Ca8RhAg2 (C2/m)

The starting structure is a calculated one from the Alexandria database (agm003530180).

Method
Structure relaxed by r2SCAN in the program VASP. Also run on that structure: the hybrid HSE06 (VASP). Relaxed separately: PBEsol (VASP) and the machine-learned potential PET-OMat-S.

Computing times, on virtual CPUs of a shared Intel Xeon server
Method | k-points | One run
r2SCAN (VASP) | 6×6×5 | not given
r2SCAN (GPAW) | 6×6×5 | 17 min on 8 CPUs
PBEsol (VASP) | 6×6×5 | not given
HSE06 (VASP) | 6×6×6 | not given
PET-OMat-S | n/a | under 1 s on 1 CPU
One run is the wall time to compute the 11-atom cell from scratch, at fixed geometry with those k-points, plus any analysis of its bands, orbitals and charges, which differs between methods. HSE06 (VASP) takes its exact exchange from every second k-point along each axis.

HSE06 tends to make a metal's bands too wide and its moments too large, so a GGA is often nearer to measurement. The density of states is a broadened average over interpolated bands, and can be 20% or more from the value at the Fermi level itself.

Structure
The crystal is monoclinic (C2/m). Its primitive cell in extended XYZ format, in Å:
11
Lattice="9.3071 -2.6575 0.0189 9.3071 2.6575 0.0189 -2.1671 0 6.8247" pbc="T T T"
Ca 0.753 0 2.843
Ca 15.694 0 4.019
Ca 0.817 0 6.557
Ca 15.63 0 0.306
Ca 3.953 0 4.727
Ca 12.494 0 2.135
Ca 8.347 0 1.36
Ca 8.1 0 5.502
Rh 0 0 0
Ag 5.257 0 1.974
Ag 11.19 0 4.889

Properties
Formation energy (eV/atom): r2SCAN gives −0.181, PBEsol gives −0.176, PET-OMat-S gives −0.203
Volume per atom (Å³): r2SCAN gives 30.71, PBEsol gives 29.31, PET-OMat-S gives 31.11
Bulk modulus (GPa): PET-OMat-S gives 26
Density of states within 0.4 eV of E_F (states/eV per atom): r2SCAN gives 0.81, HSE06 gives 0.65, PBEsol gives 0.87

It has no band gap in r2SCAN. It has none in HSE06 either.

Stability
At 0 K, PET-OMat-S finds no imaginary vibration in a supercell of 22 atoms.